Relaxed structures: InAlZnO4

In InAlZnO4, every Zn atom was replaced by Mg, Cu or Cd. Each began in the structure of InAlZnO4, and the atoms and the lattice relaxed within its symmetry.

InAlCuO4 (R3m), spin-polarized, relaxed in PBE:
{"group": "R3m", "cell": {"a": 3.341, "c": 25.006}, "sites": [["Al", "3a", 0, 0, 0.7884], ["Cu", "3a", 0, 0, 0.2138], ["In", "3a", 0, 0, 0.0019], ["O", "3a", 0, 0, 0.124], ["O", "3a", 0, 0, 0.2942], ["O", "3a", 0, 0, 0.7144], ["O", "3a", 0, 0, 0.8633]]}

InAlCdO4 (R3m), held on the lattice of InAlZnO4, relaxed in PBE:
{"group": "R3m", "cell": {"a": 3.292, "c": 25.922}, "sites": [["Al", "3a", 0, 0, 0.2159], ["Cd", "3a", 0, 0, 0.7781], ["In", "3a", 0, 0, 0.9906], ["O", "3a", 0, 0, 0.1468], ["O", "3a", 0, 0, 0.2863], ["O", "3a", 0, 0, 0.6978], ["O", "3a", 0, 0, 0.8845]]}
